Relaxed structures: Pb2CdSSe2

One point defect at a time was put into Pb2CdSSe2: S vacancy; S-on-Cd antisite; Pb interstitial. The perfect cell has 30 atoms. Its lattice was held, and the atoms relaxed.

A neutral S vacancy in Pb2CdSSe2 (I4mm), 30-atom cell, relaxed in r2SCAN:
{"group": "I4", "cell": {"a": 9.496, "c": 17.697}, "sites": [["Cd", "2a", 0, 0, 0.8044], ["Cd", "8c", 0.0952, 0.7058, 0.3659], ["Pb", "2a", 0, 0, 0.2021], ["Pb", "2a", 0, 0, 0.5372], ["Pb", "8c", 0.0976, 0.6923, 0.7055], ["Pb", "8c", 0.1001, 0.7021, 0.0315], ["S", "8c", 0.0913, 0.694, 0.2131], ["Se", "2a", 0, 0, 0.0366], ["Se", "2a", 0, 0, 0.3774], ["Se", "8c", 0.1002, 0.699, 0.5244], ["Se", "8c", 0.1147, 0.6927, 0.8673]]}

A neutral S vacancy in Pb2CdSSe2 (I4mm), 30-atom cell, relaxed in PBEsol:
{"group": "I4", "cell": {"a": 9.372, "c": 17.483}, "sites": [["Cd", "2a", 0, 0, 0.4095], ["Cd", "8c", 0.0954, 0.7035, 0.9648], ["Pb", "2a", 0, 0, 0.1405], ["Pb", "2a", 0, 0, 0.8031], ["Pb", "8c", 0.0994, 0.6972, 0.3039], ["Pb", "8c", 0.0996, 0.7021, 0.6336], ["S", "8c", 0.0927, 0.6948, 0.8117], ["Se", "2a", 0, 0, 0.635], ["Se", "2a", 0, 0, 0.9776], ["Se", "8c", 0.1, 0.6995, 0.1243], ["Se", "8c", 0.1118, 0.6948, 0.4673]]}

A neutral S-on-Cd antisite in Pb2CdSSe2 (I4mm), 30-atom cell, relaxed in r2SCAN:
{"group": "I4", "cell": {"a": 9.496, "c": 17.697}, "sites": [["Cd", "8c", 0.104, 0.711, 0.3629], ["Pb", "2a", 0, 0, 0.1989], ["Pb", "2a", 0, 0, 0.5317], ["Pb", "8c", 0.1002, 0.7017, 0.0307], ["Pb", "8c", 0.1002, 0.6896, 0.7034], ["S", "2a", 0, 0, 0.7247], ["S", "2a", 0, 0, 0.8374], ["S", "8c", 0.0973, 0.6967, 0.2084], ["Se", "2a", 0, 0, 0.0337], ["Se", "2a", 0, 0, 0.374], ["Se", "8c", 0.1008, 0.6986, 0.5275], ["Se", "8c", 0.1237, 0.6732, 0.867]]}

A neutral S-on-Cd antisite in Pb2CdSSe2 (I4mm), 30-atom cell, relaxed in PBEsol:
{"group": "I4", "cell": {"a": 9.372, "c": 17.483}, "sites": [["Cd", "8c", 0.1041, 0.7072, 0.9623], ["Pb", "2a", 0, 0, 0.1335], ["Pb", "2a", 0, 0, 0.7995], ["Pb", "8c", 0.1, 0.702, 0.6324], ["Pb", "8c", 0.1007, 0.6929, 0.3022], ["S", "2a", 0, 0, 0.3276], ["S", "2a", 0, 0, 0.4428], ["S", "8c", 0.0981, 0.6976, 0.8077], ["Se", "2a", 0, 0, 0.6311], ["Se", "2a", 0, 0, 0.9737], ["Se", "8c", 0.1004, 0.6988, 0.1265], ["Se", "8c", 0.1203, 0.6762, 0.4669]]}

A neutral Pb interstitial in Pb2CdSSe2 (I4mm), 30-atom cell, relaxed in r2SCAN:
31
Lattice="4.2466 8.4932 0 8.4932 -4.2466 0 2.1233 -6.3699 -8.8487" pbc="T T T"
Pb 10.571 -6.39 -8.816
Pb 6.415 -2.103 -8.816
Pb 10.616 0 -7.982
Pb 4.286 -4.276 -5.867
Pb 4.208 0.029 -5.867
Pb 8.493 -4.247 -5.82
Se 6.37 2.123 -5.685
Se 10.616 -6.384 -5.628
Se 6.37 -2.109 -5.628
Pb 8.415 0.009 -5.625
Pb 12.818 -0.009 -5.625
Se 6.385 -6.325 -5.492
Se 10.601 -2.168 -5.492
Se 4.341 -0.073 -2.989
Se 8.399 4.319 -2.989
Se 8.493 -4.247 -2.95
Cd 6.26 -2.215 -2.921
Cd 2.233 -2.031 -2.921
Se 8.528 0.197 -2.855
Cd 6.37 2.123 -2.933
Se 4.212 4.05 -2.855
Cd 10.401 -2.015 -2.839
Cd 10.832 2.015 -2.839
S 6.656 -2.051 -0.421
S 6.083 6.298 -0.421
Pb 4.134 0.623 -0.278
S 6.37 2.123 -0.264
Pb 8.605 3.623 -0.278
S 10.81 2.041 -0.232
S 1.93 2.206 -0.232
Pb 8.493 -4.247 -0.036

A neutral Pb interstitial in Pb2CdSSe2 (I4mm), 30-atom cell, relaxed in PBEsol:
31
Lattice="4.1912 8.3824 0 8.3824 -4.1912 0 2.0956 -6.2868 -8.7416" pbc="T T T"
Pb 10.441 -6.275 -8.671
Pb 6.324 -2.107 -8.671
Pb 10.478 0 -7.802
Pb 4.223 -4.224 -5.861
Pb 4.159 0.033 -5.861
Pb 8.382 -4.191 -5.796
Se 10.491 -6.289 -5.567
Se 6.273 -2.093 -5.567
Pb 8.277 -0.003 -5.552
Pb 12.679 0.003 -5.552
Se 6.287 2.096 -5.647
Se 6.299 -6.25 -5.456
Se 10.465 -2.132 -5.456
Se 4.288 -0.064 -2.983
Se 8.286 4.255 -2.983
Se 8.382 -4.191 -2.921
Cd 6.187 -2.182 -2.872
Cd 2.196 -2.009 -2.872
Cd 6.287 2.096 -2.895
Cd 10.279 -1.999 -2.809
Se 8.412 0.195 -2.798
Cd 10.677 1.999 -2.809
Se 4.161 3.996 -2.798
S 6.561 -2.02 -0.389
S 6.013 6.211 -0.389
Pb 4.072 0.584 -0.291
Pb 8.501 3.607 -0.291
S 10.657 2.004 -0.207
S 6.287 2.096 -0.221
S 1.917 2.187 -0.207
Pb 8.382 -4.191 -0.024
